Computed properties of In4Al3N7 (Imm2)

This crystal was derived from In4Al3Sb7 (Imm2; itself made from InSb by substitution) by replacing Sb by N.

Structure relaxed by r2SCAN in the program VASP. Also run on that structure: the hybrid HSE06 (VASP). Relaxed separately: PBEsol (VASP).

Computing times, on virtual CPUs of a shared Intel Xeon server
Method | k-points | One run
r2SCAN (VASP) | 8×8×8 | 2.7 min on 12 CPUs
PBEsol (VASP) | 8×8×8 | 2.9 min on 4 CPUs
HSE06 (VASP) | 4×4×4 | 19 min on 16 CPUs
One run is the wall time to compute the 14-atom cell from scratch, at fixed geometry with those k-points, plus any analysis of its bands, orbitals and charges, which differs between methods.

data_In4Al3N7
_symmetry_space_group_name_H-M 'Imm2'
_symmetry_Int_Tables_number 44
_cell_length_a 3.317
_cell_length_b 23.601
_cell_length_c 4.705
_cell_angle_alpha 90
_cell_angle_beta 90
_cell_angle_gamma 90
loop_
_atom_site_label
_atom_site_fract_x
_atom_site_fract_y
_atom_site_fract_z
Al1 0 0.2817 0.9928
Al2 0 0 0.0021
In1 0 0.1478 0.9955
In2 0 0.4291 0.999
N1 0 0.2221 0.7152
N2 0 0.3491 0.7833
N3 0 0.0667 0.7837
N4 0.5 0 0.209

Al has 4 N at 1.87 to 1.96 Å; In has 4 N at 2.13 to 2.19 Å.

At 0 K, the machine-learned potential SevenNet-0+D3(BJ) finds no imaginary vibration in a supercell of 56 atoms.

Property | r2SCAN | HSE06 | PBEsol
Band gap (eV) | 1.13 | 1.82 | 0.71
Formation energy (eV/atom) | −0.729 | n/a | −0.610
Volume per atom (Å³) | 13.15 | n/a | 13.12
Harmonic-mean electron mass (m_e) | 0.160 | n/a | 0.126
Harmonic-mean hole mass (m_e) | 0.80 | n/a | 0.77

In r2SCAN the gap is nearly direct; the valence edge is mainly N p; the conduction edge is mainly N s and In s.